Crystal record: BaCrF6 (R-3)

BaCrF6 was modelled from CaCrF6 (R-3) by replacing Ca by Ba.

The geometry is from PBEsol (our DFT code, 420 eV cutoff) under symmetry constraints. Values from the machine-learned potential SevenNet-0 follow a separate relaxation.

Computing times, on virtual CPUs of a shared AMD EPYC server
Method | k-points | One run
PBEsol (our DFT code) | 8×8×8 | 87 s on 1 CPU
MS-B86bl (VASP) | 8×8×8 | not given
HSE06 (our DFT code) | 8×8×8 | 70 s on 16 CPUs
SevenNet-0 | n/a | under 1 s on 1 CPU
One run is the wall time to compute the 8-atom cell from scratch, at fixed geometry with those k-points, plus any analysis of its bands, orbitals and charges, which differs between methods.

PBEsol often misses the gap of magnetic compounds like this one. The density of states is a broadened average over interpolated bands, and can be 20% or more from the value at the Fermi level itself. Bulk BaCrF6 was computed with parallel spins. At its relaxed geometry under PBEsol, the lower of two antiparallel starts ends within 15 meV per magnetic atom, so the true order is left open.

The crystal is trigonal, R-3 (No. 148, hexagonal axes), with a = 5.935 Å, c = 15.064 Å. Its sites are F 18f (0.1052, 0.3980, 0.0968); Ba 3a (0, 0, 0); Cr 3b (0, 0, 1/2).

Property | PBEsol | SevenNet-0
Formation energy (eV/atom) | −3.039 | n/a
Spin moment per atom (μB) | 0.25 | n/a
Volume per atom (Å³) | 19.15 | 19.90
Bulk modulus (GPa) | n/a | 12
Density of states at E_F (states/eV per atom) | 1.00 | n/a
Highest phonon at Γ (cm⁻¹) | 613 | 545

It has no band gap in PBEsol, and the states at the Fermi level are mainly Cr d and F p. PBEsol in the program GPAW has no result, as its relaxation didn't settle in 14 steps. PBEsol in the program VASP has no result, as its relaxation didn't settle in 14 steps.

A sample of this composition has been made, with a cell that fits R-3m (quoted by Siebert et al., 1972).

At 0 K, PBEsol finds almost no stiffness against one strain.